Relaxed structures: ScYO3

A uniaxial stress strained ScYO3 along [0001]. Positive strain is tensile. The atoms and the rest of the lattice relaxed, so that the only stress is the imposed one.

ScYO3 (R3c), -0.75% uniaxial strain along [0001], relaxed in r2SCAN (VASP):
{"group": "R3c", "cell": {"a": 5.58, "c": 14.304}, "sites": [["O", "18b", 0.0231, 0.3921, 0.5475], ["Sc", "6a", 0, 0, 0.2798], ["Y", "6a", 0, 0, 0.4993]]}

ScYO3 (R3c), -0.75% uniaxial strain along [0001], relaxed in PBEsol (Quantum ESPRESSO):
{"group": "R3c", "cell": {"a": 5.545, "c": 14.163}, "sites": [["O", "18b", 0.06, 0.3567, 0.7859], ["Sc", "6a", 0, 0, 0.2205], ["Y", "6a", 0, 0, 0.0002]]}

ScYO3 (R3c), -1.5% uniaxial strain along [0001], relaxed in r2SCAN (VASP):
{"group": "R3c", "cell": {"a": 5.589, "c": 14.196}, "sites": [["O", "18b", 0.0591, 0.3566, 0.786], ["Sc", "6a", 0, 0, 0.2204], ["Y", "6a", 0, 0, 0.4999]]}

ScYO3 (R3c), -1.5% uniaxial strain along [0001], relaxed in PBEsol (Quantum ESPRESSO):
{"group": "R3c", "cell": {"a": 5.554, "c": 14.056}, "sites": [["O", "18b", 0.0603, 0.3569, 0.7861], ["Sc", "6a", 0, 0, 0.2207], ["Y", "6a", 0, 0, 0.4994]]}

ScYO3 (R3c), -2.25% uniaxial strain along [0001], relaxed in r2SCAN (VASP):
{"group": "R3c", "cell": {"a": 5.597, "c": 14.088}, "sites": [["O", "18b", 0.0234, 0.3927, 0.5471], ["Sc", "6a", 0, 0, 0.2794], ["Y", "6a", 0, 0, 0.0008]]}

ScYO3 (R3c), -2.25% uniaxial strain along [0001], relaxed in PBEsol (Quantum ESPRESSO):
{"group": "R3c", "cell": {"a": 5.563, "c": 13.949}, "sites": [["O", "18b", 0.0606, 0.357, 0.7863], ["Sc", "6a", 0, 0, 0.2209], ["Y", "6a", 0, 0, 0.4986]]}

ScYO3 (R3c), -2.25% uniaxial strain along [0001], relaxed in LDA (VASP):
{"group": "R3c", "cell": {"a": 5.527, "c": 13.795}, "sites": [["O", "18b", 0.0612, 0.3576, 0.7864], ["Sc", "6a", 0, 0, 0.2211], ["Y", "6a", 0, 0, 0.4981]]}

ScYO3 (R3c), -2.25% uniaxial strain along [0001], other dimensions held, relaxed in r2SCAN (VASP):
{"group": "R3c", "cell": {"a": 5.571, "c": 14.088}, "sites": [["O", "18b", 0.0232, 0.393, 0.5471], ["Sc", "6a", 0, 0, 0.2795], ["Y", "6a", 0, 0, 0.0009]]}

ScYO3 (R3c), -2.25% uniaxial strain along [0001], other dimensions held, relaxed in PBEsol (Quantum ESPRESSO):
{"group": "R3c", "cell": {"a": 5.536, "c": 13.949}, "sites": [["O", "18b", 0.0235, 0.3942, 0.547], ["Sc", "6a", 0, 0, 0.2792], ["Y", "6a", 0, 0, 0.0014]]}
